Relaxed structures: Cd3S2Se

In Cd3S2Se, one S atom in 8 was replaced by N or As. All runs used one cell of 24 atoms, in which the atoms and the lattice relaxed.

Cd3S2Se (P-3m1), relaxed in r2SCAN+D3(BJ):
{"group": "P-3m1", "cell": {"a": 3.888, "c": 9.525}, "sites": [["Cd", "1b", 0, 0, 0.5], ["Cd", "2d", "1/3", "2/3", 0.8249], ["S", "2d", "1/3", "2/3", 0.3377], ["Se", "1a", 0, 0, 0]]}

N substituting for S in Cd3S2Se (P-3m1), 1 in 8, relaxed in r2SCAN:
{"group": "P3m1", "cell": {"a": 7.716, "c": 9.598}, "sites": [["Cd", "1a", 0, 0, 0.8235], ["Cd", "1b", "1/3", "2/3", 0.1764], ["Cd", "1c", "2/3", "1/3", 0.5013], ["Cd", "3d", 0.0022, 0.5011, 0.8208], ["Cd", "3d", 0.1491, 0.2983, 0.4825], ["Cd", "3d", 0.2963, 0.1481, 0.1964], ["N", "1a", 0, 0, 0.3386], ["S", "1b", "1/3", "2/3", 0.6714], ["S", "3d", 0.329, 0.1645, 0.6581], ["S", "3d", 0.5001, 0.0003, 0.3374], ["Se", "1c", "2/3", "1/3", 0.9895], ["Se", "3d", 0.1648, 0.3296, 0.0046]]}

N substituting for S in Cd3S2Se (P-3m1), 1 in 8, relaxed in PBEsol:
{"group": "P3m1", "cell": {"a": 7.631, "c": 9.514}, "sites": [["Cd", "1a", 0, 0, 0.8231], ["Cd", "1b", "1/3", "2/3", 0.1768], ["Cd", "1c", "2/3", "1/3", 0.5017], ["Cd", "3d", 0.0019, 0.501, 0.8205], ["Cd", "3d", 0.1494, 0.2987, 0.4825], ["Cd", "3d", 0.2969, 0.1484, 0.1964], ["N", "1a", 0, 0, 0.339], ["S", "1b", "1/3", "2/3", 0.6711], ["S", "3d", 0.3289, 0.1644, 0.658], ["S", "3d", 0.5002, 0.0004, 0.3376], ["Se", "1c", "2/3", "1/3", 0.9892], ["Se", "3d", 0.1647, 0.3294, 0.0047]]}

As substituting for S in Cd3S2Se (P-3m1), 1 in 8, relaxed in r2SCAN:
{"group": "P3m1", "cell": {"a": 7.827, "c": 9.667}, "sites": [["As", "1a", 0, 0, 0.337], ["Cd", "1a", 0, 0, 0.8243], ["Cd", "1b", "1/3", "2/3", 0.1765], ["Cd", "1c", "2/3", "1/3", 0.4985], ["Cd", "3d", 0.1678, 0.3355, 0.5009], ["Cd", "3d", 0.3335, 0.1667, 0.1745], ["Cd", "3d", 0.5003, 0.0007, 0.8241], ["S", "1b", "1/3", "2/3", 0.6545], ["S", "3d", 0.0002, 0.5001, 0.3377], ["S", "3d", 0.3385, 0.1693, 0.6675], ["Se", "1c", "2/3", "1/3", 0.0108], ["Se", "3d", 0.1691, 0.3382, 0.9947]]}

As substituting for S in Cd3S2Se (P-3m1), 1 in 8, relaxed in PBEsol:
{"group": "P3m1", "cell": {"a": 7.744, "c": 9.572}, "sites": [["As", "1a", 0, 0, 0.3368], ["Cd", "1a", 0, 0, 0.824], ["Cd", "1b", "1/3", "2/3", 0.1774], ["Cd", "1c", "2/3", "1/3", 0.4982], ["Cd", "3d", 0.1681, 0.3363, 0.5012], ["Cd", "3d", 0.3342, 0.1671, 0.1748], ["Cd", "3d", 0.5004, 0.0008, 0.8236], ["S", "1b", "1/3", "2/3", 0.6546], ["S", "3d", 0.0002, 0.5001, 0.338], ["S", "3d", 0.3385, 0.1693, 0.6671], ["Se", "1c", "2/3", "1/3", 0.0109], ["Se", "3d", 0.1693, 0.3385, 0.9947]]}

As substituting for S in Cd3S2Se (P-3m1), 1 in 8, relaxed in r2SCAN+D3(BJ):
{"group": "P3m1", "cell": {"a": 7.78, "c": 9.604}, "sites": [["As", "1a", 0, 0, 0.3367], ["Cd", "1a", 0, 0, 0.8244], ["Cd", "1b", "1/3", "2/3", 0.1768], ["Cd", "1c", "2/3", "1/3", 0.4984], ["Cd", "3d", 0.1677, 0.3353, 0.5009], ["Cd", "3d", 0.3334, 0.1667, 0.1746], ["Cd", "3d", 0.5003, 0.0005, 0.824], ["S", "1b", "1/3", "2/3", 0.6552], ["S", "3d", 0.0002, 0.5001, 0.3379], ["S", "3d", 0.3382, 0.1691, 0.6671], ["Se", "1c", "2/3", "1/3", 0.0102], ["Se", "3d", 0.169, 0.338, 0.995]]}
